Computed properties of MgPtAl (P63/mmc)

MgPtAl was built from MgPdGa (I4mm) by replacing Pd by Pt, then relaxing it anew from a structure of space group P63/mmc, then replacing Ga by Al.

We optimised the atoms and lattice with plane-wave r2SCAN in VASP, keeping the symmetry. We then ran the hybrid HSE12 (VASP) on the result. For comparison we relaxed it with PBEsol (Quantum ESPRESSO) and the machine-learned potential PET-OMat-S.

Computing times, on virtual CPUs of a shared Intel Xeon server
Method | k-points | One run
r2SCAN (VASP) | 10×10×6 | not given
r2SCAN (GPAW) | 10×10×6 | 78 s on 6 CPUs
PBEsol (Quantum ESPRESSO) | 10×10×6 | not given
revTPSS (VASP) | 10×10×6 | not given
HSE06 (VASP) | 10×10×6 | not given
HSE12 (VASP) | 10×10×6 | not given
PET-OMat-S | n/a | under 1 s on 1 CPU
One run is the wall time to compute the 6-atom cell from scratch, at fixed geometry with those k-points, plus any analysis of its bands, orbitals and charges, which differs between methods. HSE06 (VASP) takes its exact exchange from every second k-point along each axis. HSE12 (VASP) takes its exact exchange from every second k-point along each axis.

A machine-learned potential finds that this structure, once disturbed, distorts and gains at least 70 meV per atom. HSE12 tends to make a metal's bands too wide and its moments too large, so a GGA is often nearer to measurement. HSE12 is a refit of the screened hybrid HSE06, with more exact exchange. The density of states is a broadened average over interpolated bands, and can be 20% or more from the value at the Fermi level itself. The k-mesh alone can make changes of about 3% in the density of states, so its trend here is hardly resolved.

The crystal is hexagonal (P63/mmc). Its primitive cell in extended XYZ format, in Å:
6
Lattice="4.3938 0 0 -2.1969 3.8052 0 0 0 5.7123" pbc="T T T"
Mg 0 0 0
Mg 0 0 2.856
Al 0 2.537 4.284
Al 2.197 1.268 1.428
Pt 0 2.537 1.428
Pt 2.197 1.268 4.284

Property | r2SCAN | PBEsol | PET-OMat-S | HSE12
Formation energy (eV/atom) | −0.864 | −0.782 | −0.797 | n/a
Volume per atom (Å³) | 15.92 | 15.83 | 16.35 | n/a
Bulk modulus (GPa) | n/a | n/a | 106 | n/a
Density of states within 0.4 eV of E_F (states/eV per atom) | 0.29 | 0.31 | n/a | 0.24

It has no band gap in r2SCAN, and the states at the Fermi level are mainly Pt d and Pt p. It has none in HSE06 or HSE12 either.

At 0 K, PET-OMat-S finds it unstable, with imaginary vibration at the zone centre (down to 56i cm⁻¹).